Relaxed structures: SnO2

The crystal structure of SnO2 was changed from C2221 to rutile, P3221 or P6222. The composition was held, and the atoms and the lattice relaxed within each structure's symmetry.

SnO2 (C2221), unstable to distortion according to a learned potential, relaxed in r2SCAN (our DFT code):
{"group": "C222_1", "cell": {"a": 5.715, "b": 9.83, "c": 9.729}, "sites": [["O", "4a", 0.2429, 0, 0.5], ["O", "4b", 0, 0.3532, 0.75], ["O", "8c", 0.1601, 0.3075, 0.442], ["Sn", "8c", 0.1052, 0.3348, 0.936]]}

SnO2 (C2221), unstable to distortion according to a learned potential, relaxed in RPBE+D3 (VASP):
{"group": "C222_1", "cell": {"a": 5.604, "b": 10.063, "c": 9.495}, "sites": [["O", "4a", 0.198, 0, 0], ["O", "4b", 0, 0.3722, 0.25], ["O", "8c", 0.123, 0.3046, 0.9258], ["Sn", "8c", 0.1351, 0.3376, 0.4354]]}

SnO2 (P42/mnm), relaxed in RPBE+D3 (VASP):
{"group": "P4_2/mnm", "cell": {"a": 4.832, "c": 3.244}, "sites": [["O", "4f", 0.1938, 0.8062, 0.5], ["Sn", "2a", 0, 0, 0]]}

SnO2 (P3221), relaxed in r2SCAN (our DFT code):
{"group": "P3_221", "cell": {"a": 5.275, "c": 6.247}, "sites": [["O", "6c", 0.0521, 0.6706, 0.5864], ["Sn", "3a", 0, 0.4304, "1/3"]]}

SnO2 (P3221), relaxed in RPBE+D3 (VASP):
{"group": "P3_221", "cell": {"a": 5.33, "c": 6.36}, "sites": [["O", "6c", 0.0502, 0.6712, 0.5876], ["Sn", "3a", 0, 0.4331, "1/3"]]}

SnO2 (P6222), unstable to distortion according to a learned potential, relaxed in RPBE+D3 (VASP):
{"group": "P6_222", "cell": {"a": 6.023, "c": 6.683}, "sites": [["O", "6j", 0.1953, 0.3906, 0.5], ["Sn", "3c", 0, 0.5, "2/3"]]}
